Relaxed structures: TaN

In TaN, every N atom was replaced by C, P or As. Each began in the structure of TaN, and the atoms and the lattice relaxed within its symmetry.

TaN (P-62m), relaxed in AM05 (VASP):
{"group": "P-62m", "cell": {"a": 5.174, "c": 2.894}, "sites": [["N", "3f", 0, 0.3936, 0], ["Ta", "1a", 0, 0, 0], ["Ta", "2d", "1/3", "2/3", 0.5]]}

TaN (P-62m), relaxed in rev-vdW-DF2 (CP2K):
{"group": "P-62m", "cell": {"a": 5.19, "c": 2.906}, "sites": [["N", "3f", 0, 0.3932, 0], ["Ta", "1a", 0, 0, 0], ["Ta", "2d", "1/3", "2/3", 0.5]]}

TaC (P-62m), relaxed in AM05 (VASP):
{"group": "P-62m", "cell": {"a": 5.23, "c": 3.0}, "sites": [["C", "3f", 0, 0.4097, 0], ["Ta", "1a", 0, 0, 0], ["Ta", "2d", "1/3", "2/3", 0.5]]}

TaC (P-62m), relaxed in SCAN (VASP):
{"group": "P-62m", "cell": {"a": 5.279, "c": 2.981}, "sites": [["C", "3f", 0, 0.4034, 0], ["Ta", "1a", 0, 0, 0], ["Ta", "2d", "1/3", "2/3", 0.5]]}

TaC (P-62m), relaxed in rev-vdW-DF2 (CP2K):
{"group": "P-62m", "cell": {"a": 5.275, "c": 2.992}, "sites": [["C", "3f", 0, 0.4059, 0], ["Ta", "1a", 0, 0, 0], ["Ta", "2d", "1/3", "2/3", 0.5]]}

TaP (P-62m), unstable to distortion according to a learned potential, relaxed in r2SCAN (VASP):
{"group": "P-62m", "cell": {"a": 6.194, "c": 3.228}, "sites": [["P", "3f", 0, 0.3856, 0], ["Ta", "1a", 0, 0, 0], ["Ta", "2d", "1/3", "2/3", 0.5]]}

TaP (P-62m), unstable to distortion according to a learned potential, relaxed in AM05 (VASP):
{"group": "P-62m", "cell": {"a": 6.136, "c": 3.209}, "sites": [["P", "3f", 0, 0.3874, 0], ["Ta", "1a", 0, 0, 0], ["Ta", "2d", "1/3", "2/3", 0.5]]}

TaP (P-62m), unstable to distortion according to a learned potential, relaxed in SCAN (VASP):
{"group": "P-62m", "cell": {"a": 6.165, "c": 3.206}, "sites": [["P", "3f", 0, 0.3851, 0], ["Ta", "1a", 0, 0, 0], ["Ta", "2d", "1/3", "2/3", 0.5]]}

TaP (P-62m), unstable to distortion according to a learned potential, relaxed in rev-vdW-DF2 (CP2K):
{"group": "P-62m", "cell": {"a": 6.197, "c": 3.235}, "sites": [["P", "3f", 0, 0.3863, 0], ["Ta", "1a", 0, 0, 0], ["Ta", "2d", "1/3", "2/3", 0.5]]}

TaAs (P-62m), unstable to distortion according to a learned potential, relaxed in r2SCAN (VASP):
{"group": "P-62m", "cell": {"a": 6.472, "c": 3.299}, "sites": [["As", "3f", 0, 0.3835, 0], ["Ta", "1a", 0, 0, 0], ["Ta", "2d", "1/3", "2/3", 0.5]]}

TaAs (P-62m), unstable to distortion according to a learned potential, relaxed in PBEsol (Quantum ESPRESSO):
{"group": "P-62m", "cell": {"a": 6.439, "c": 3.276}, "sites": [["As", "3f", 0, 0.3845, 0], ["Ta", "1a", 0, 0, 0], ["Ta", "2d", "1/3", "2/3", 0.5]]}

TaAs (P-62m), unstable to distortion according to a learned potential, relaxed in AM05 (VASP):
{"group": "P-62m", "cell": {"a": 6.426, "c": 3.272}, "sites": [["As", "3f", 0, 0.3848, 0], ["Ta", "1a", 0, 0, 0], ["Ta", "2d", "1/3", "2/3", 0.5]]}

TaAs (P-62m), unstable to distortion according to a learned potential, relaxed in SCAN (VASP):
{"group": "P-62m", "cell": {"a": 6.436, "c": 3.266}, "sites": [["As", "3f", 0, 0.3835, 0], ["Ta", "1a", 0, 0, 0], ["Ta", "2d", "1/3", "2/3", 0.5]]}

TaAs (P-62m), unstable to distortion according to a learned potential, relaxed in rev-vdW-DF2 (CP2K):
{"group": "P-62m", "cell": {"a": 6.505, "c": 3.308}, "sites": [["As", "3f", 0, 0.384, 0], ["Ta", "1a", 0, 0, 0], ["Ta", "2d", "1/3", "2/3", 0.5]]}

TaC (P-62m), held on the lattice of TaN, relaxed in r2SCAN (VASP):
{"group": "P-62m", "cell": {"a": 5.21, "c": 2.913}, "sites": [["C", "3f", 0, 0.4055, 0], ["Ta", "1a", 0, 0, 0], ["Ta", "2d", "1/3", "2/3", 0.5]]}

TaC (P-62m), held on the lattice of TaN, relaxed in AM05 (VASP):
{"group": "P-62m", "cell": {"a": 5.174, "c": 2.894}, "sites": [["C", "3f", 0, 0.4073, 0], ["Ta", "1a", 0, 0, 0], ["Ta", "2d", "1/3", "2/3", 0.5]]}

TaC (P-62m), held on the lattice of TaN, relaxed in SCAN (VASP):
{"group": "P-62m", "cell": {"a": 5.191, "c": 2.898}, "sites": [["C", "3f", 0, 0.4041, 0], ["Ta", "1a", 0, 0, 0], ["Ta", "2d", "1/3", "2/3", 0.5]]}

TaC (P-62m), held on the lattice of TaN, relaxed in rev-vdW-DF2 (CP2K):
{"group": "P-62m", "cell": {"a": 5.19, "c": 2.906}, "sites": [["C", "3f", 0, 0.4061, 0], ["Ta", "1a", 0, 0, 0], ["Ta", "2d", "1/3", "2/3", 0.5]]}
